Relaxed structures: CoNi3Si8

In CoNi3Si8, one Ni atom in 6 was replaced by Mn, Zn or Ag. All runs used one cell of 24 atoms, in which the atoms and the lattice relaxed.

Zn substituting for Ni in CoNi3Si8 (Pm-3m), 1 in 6, relaxed in PBEsol (VASP):
{"group": "I4/mmm", "cell": {"a": 7.652, "c": 10.839}, "sites": [["Co", "4c", 0, 0.5, 0], ["Ni", "2b", 0, 0, 0.5], ["Ni", "8f", 0.25, 0.25, 0.25], ["Si", "16n", 0, 0.2498, 0.3768], ["Si", "16n", 0, 0.2611, 0.1289], ["Zn", "2a", 0, 0, 0]]}

Ag substituting for Ni in CoNi3Si8 (Pm-3m), 1 in 6, relaxed in PBEsol (VASP):
{"group": "I4/mmm", "cell": {"a": 7.713, "c": 10.787}, "sites": [["Ag", "2a", 0, 0, 0], ["Co", "4c", 0, 0.5, 0], ["Ni", "2b", 0, 0, 0.5], ["Ni", "8f", 0.25, 0.25, 0.25], ["Si", "16n", 0, 0.2499, 0.3768], ["Si", "16n", 0, 0.2655, 0.1306]]}
